Relaxed structures: IrCu5

Films of IrCu5 with (100) faces were cut to different thicknesses. Each has the bulk's composition, and bare surfaces. Indices refer to the conventional cell of the ordered crystal (C2/m). On the cubic axes of the simpler crystal in which Ir and Cu aren't told apart, (100) is of the type {111}. The in-plane lattice was held at the bulk's, and all atoms relaxed.

The (100) surface of IrCu5 (C2/m), 6.3 Å film, relaxed in PBEsol:
6
Lattice="2.588 0 0 0 4.4141 0 0 0 17.2547" pbc="T T F"
Cu 0 0.812 6.522
Cu 1.294 2.969 6.525
Ir 1.294 0.071 8.627
Cu 0 2.278 8.627
Cu 1.294 1.587 10.729
Cu 0 3.744 10.732

The (100) surface of IrCu5 (C2/m), 12.5 Å film, relaxed in PBEsol:
12
Lattice="2.588 0 0 0 4.4141 0 0 0 23.5206" pbc="T T F"
Cu 0 0.809 6.53
Cu 1.294 2.961 6.535
Ir 1.294 0.07 8.624
Cu 0 2.276 8.639
Cu 1.294 1.586 10.747
Cu 0 3.783 10.756
Cu 0 0.835 12.774
Cu 1.294 3.051 12.765
Cu 1.294 0.144 14.881
Ir 0 2.351 14.897
Cu 1.294 1.611 16.991
Cu 0 3.873 16.986

The (100) surface of IrCu5 (C2/m), 18.8 Å film, relaxed in PBEsol:
18
Lattice="2.588 0 0 0 4.4141 0 0 0 29.7864" pbc="T T F"
Cu 0 0.806 6.535
Cu 1.294 2.957 6.543
Ir 1.294 0.063 8.629
Cu 0 2.27 8.647
Cu 1.294 1.583 10.751
Cu 0 3.78 10.761
Cu 0 0.833 12.779
Cu 1.294 3.05 12.769
Cu 1.294 0.142 14.893
Ir 0 2.349 14.893
Cu 1.294 1.648 17.017
Cu 0 3.866 17.008
Cu 0 0.918 19.025
Cu 1.294 3.115 19.035
Cu 0 2.428 21.14
Ir 1.294 0.221 21.158
Cu 1.294 1.742 23.244
Cu 0 3.892 23.251
